Relaxed structures: TiTaMn

Films of TiTaMn were cut with (100) or (110) faces. Each has the bulk's composition, and bare surfaces. The in-plane lattice was held at the bulk's, and all atoms relaxed.

TiTaMn (I4mm), relaxed in PBEsol:
{"group": "I4mm", "cell": {"a": 3.023, "c": 9.511}, "sites": [["Mn", "2a", 0, 0, 0.346], ["Ta", "2a", 0, 0, 0.6938], ["Ti", "2a", 0, 0, 0]]}

The (100) surface of TiTaMn (I4mm), 10.6 Å film, spin-polarized, relaxed in r2SCAN:
21
Lattice="9.6276 0 0 0 3.0434 0 0 0 22.0676" pbc="T T F"
Mn 8.217 1.522 6.245
Ti 4.801 1.522 6.538
Ta 1.893 1.522 6.573
Mn 3.334 0 7.908
Ti 0.021 0 8.035
Ta 6.65 0 7.985
Ta 1.852 1.522 9.539
Ti 4.795 1.522 9.534
Mn 8.122 1.522 9.489
Mn 3.336 0 11.034
Ta 6.656 0 11.034
Ti 9.598 0 11.034
Ta 1.852 1.522 12.528
Ti 4.795 1.522 12.533
Mn 8.122 1.522 12.579
Ti 0.021 0 14.033
Ta 6.65 0 14.083
Mn 3.334 0 14.159
Ta 1.893 1.522 15.495
Ti 4.801 1.522 15.529
Mn 8.217 1.522 15.823

The (100) surface of TiTaMn (I4mm), 10.6 Å film, spin-polarized, relaxed in PBEsol:
21
Lattice="9.5108 0 0 0 3.0225 0 0 0 22.0676" pbc="T T F"
Mn 8.114 1.511 6.439
Ta 1.852 1.511 6.6
Ti 4.736 1.511 6.566
Mn 3.295 0 7.924
Ti 0.027 0 8.043
Ta 6.56 0 7.988
Ta 1.831 1.511 9.545
Ti 4.748 1.511 9.536
Mn 8.03 1.511 9.504
Mn 3.304 0 11.034
Ta 6.575 0 11.034
Ti 9.49 0 11.034
Ta 1.831 1.511 12.523
Ti 4.748 1.511 12.532
Mn 8.03 1.511 12.564
Ti 0.027 0 14.025
Mn 3.295 0 14.143
Ta 6.56 0 14.08
Ta 1.852 1.511 15.467
Ti 4.736 1.511 15.502
Mn 8.114 1.511 15.629

The (110) surface of TiTaMn (I4mm), 10.7 Å film, relaxed in r2SCAN:
15
Lattice="5.2729 0.0104 0 -1.7643 3.9258 0 0 0 21.549" pbc="T T F"
Ti -0.822 1.99 6.536
Ta 1.721 3.133 6.528
Mn 1.352 0.608 6.622
Ti 0 0 8.625
Ta 2.707 1.217 8.618
Mn 0.473 2.572 8.593
Mn 1.353 0.608 10.774
Ti -0.869 1.969 10.774
Ta 1.804 3.17 10.774
Ti 0 0 12.924
Ta 2.707 1.217 12.931
Mn 0.473 2.572 12.956
Mn 1.352 0.608 14.927
Ti -0.822 1.99 15.013
Ta 1.721 3.133 15.021

The (110) surface of TiTaMn (I4mm), 10.7 Å film, relaxed in PBEsol:
15
Lattice="5.2136 -0.0001 0 -1.7522 3.8989 0 0 0 21.549" pbc="T T F"
Ta 1.705 3.109 6.54
Ti -0.83 1.97 6.554
Mn 1.335 0.6 6.656
Ta 2.687 1.208 8.635
Mn 0.462 2.551 8.602
Ti 3.45 3.894 8.637
Mn 1.337 0.601 10.774
Ti -0.866 1.954 10.774
Ta 1.786 3.146 10.774
Ta 2.687 1.208 12.914
Mn 0.462 2.551 12.947
Ti 3.45 3.894 12.912
Mn 1.335 0.6 14.893
Ti -0.83 1.97 14.995
Ta 1.705 3.109 15.009
